Crystal record: LaInWO6 (P312)

LaInWO6 was modelled from LaAlWO6 (P312) by replacing Al by In.

How was it computed?
HSE06: hybrid DFT (VASP), gave the structure
r2SCAN: meta-GGA DFT (VASP), relaxed for itself
PET-OMat-S: machine-learned potential, relaxed for itself
revTPSS: meta-GGA DFT (VASP), at the HSE06 geometry

Computing times, on virtual CPUs of a shared Intel Xeon server
Method | k-points | One run
HSE06 (VASP) | 3×3×3 | 6.1 min on 16 CPUs
r2SCAN (VASP) | 6×6×5 | 4.2 min on 1 CPU
revTPSS (VASP) | 6×6×5 | 10 min on 1 CPU
DD-RSH-CAM (VASP) | 4×4×3 | 11 min on 16 CPUs
G0W0@r2SCAN (VASP) | 3×3×3 | 24 min on 16 CPUs
evGW@r2SCAN (VASP) | 3×3×3 | 41 min on 16 CPUs
G0W0+BSE (VASP) | 5×5×5 | 13 min on 16 CPUs
PET-OMat-S | n/a | under 1 s on 1 CPU
One run is the wall time to compute the 9-atom cell from scratch, at fixed geometry with those k-points, plus any analysis of its bands, orbitals and charges, which differs between methods. One run of DD-RSH-CAM (VASP) leaves out the run for its permittivity. Semilocal runs correct the energies, forces and stresses of HSE06 (VASP) for a coarse k-mesh, and a single run's time leaves them out. The time of a method with +BSE in its name includes its semilocal bands and screening, but not the run whose gap it borrows.

Spin-orbit coupling is left out of the properties listed below, though the crystal holds W. The HSE06 k-mesh is coarse, which can put its gap about 0.05 eV off.

Where are the atoms?
data_LaInWO6
_symmetry_space_group_name_H-M 'P312'
_symmetry_Int_Tables_number 149
_cell_length_a 5.394
_cell_length_b 5.394
_cell_length_c 5.099
_cell_angle_alpha 90
_cell_angle_beta 90
_cell_angle_gamma 120
loop_
_atom_site_label
_atom_site_fract_x
_atom_site_fract_y
_atom_site_fract_z
O1 0.6501 0.0321 0.2854
In1 0.3333 0.6667 0.5
La1 0 0 0
W1 0.6667 0.3333 0.5

La has 6 O at 2.46 Å; In has 6 O at 2.15 Å; W has 6 O at 1.92 Å.

What is known of its stability?
At 0 K, PET-OMat-S finds no imaginary vibration in a supercell of 72 atoms.

What does the calculation predict?
Property | Method and value
Band gap (eV) | HSE06 gives 4.17, r2SCAN gives 3.11, revTPSS gives 2.82
Formation energy (eV/atom) | HSE06 gives −2.459, r2SCAN gives −2.640
Volume per atom (Å³) | HSE06 gives 14.27, r2SCAN gives 14.34, PET-OMat-S gives 14.76
Bulk modulus (GPa) | PET-OMat-S gives 122
Harmonic-mean electron mass (m_e) | r2SCAN gives 0.839

In HSE06 the gap is indirect. evGW@r2SCAN tends to overestimate gaps. The self-consistent evGW@r2SCAN in the program VASP gives a band gap of 4.96 eV.